Crystal record: Mn6IrPtN2 (P4/mmm)

Mn6IrPtN2 was modelled from Mn6RuPtN2 (P4/mmm; itself made from Mn3IrN by substitution) by replacing Ru by Ir.

PBE: plane-wave DFT (VASP), gave the structure
PET-OMat-S: machine-learned potential, relaxed for itself
LAK: meta-GGA DFT (VASP), at the PBE geometry

Computing times, on virtual CPUs of a shared server
Method | k-points | One run
PBE (VASP) | 8×8×4 | 12 min on 16 CPUs
LAK (VASP) | 8×8×4 | 6.4 min on 8 CPUs
HSE06 (VASP) | 5×5×2 | 23 min on 16 CPUs
PET-OMat-S | n/a | under 1 s on 1 CPU
One run is the wall time to compute the 10-atom cell from scratch, at fixed geometry with those k-points, plus any analysis of its bands, orbitals and charges, which differs between methods.

The density of states is a broadened average over interpolated bands, and can be 20% or more from the value at the Fermi level itself. The formation energy's elemental references include antiferromagnetic fcc Mn. The spins were started parallel, and another order may lie lower.

Property | Method and value
Formation energy (eV/atom) | PET-OMat-S gives −0.334
Spin moment per atom (μB) | LAK gives 2.17
Volume per atom (Å³) | PET-OMat-S gives 11.77
Bulk modulus (GPa) | PET-OMat-S gives 90
Density of states at E_F (states/eV per atom) | LAK gives 0.66

At 0 K, PET-OMat-S finds no imaginary vibration in a supercell of 40 atoms.

The crystal is tetragonal (P4/mmm). Its primitive cell in fractional coordinates:
a, b, c = 3.907, 3.907, 7.77 Å; α, β, γ = 90°, 90°, 90°
N 0.5 0.5 0.2493
N 0.5 0.5 0.7507
Mn 0.5 0.5 0
Mn 0.5 0 0.2337
Mn 0 0.5 0.2337
Mn 0.5 0.5 0.5
Mn 0.5 0 0.7663
Mn 0 0.5 0.7663
Ir 0 0 0
Pt 0 0 0.5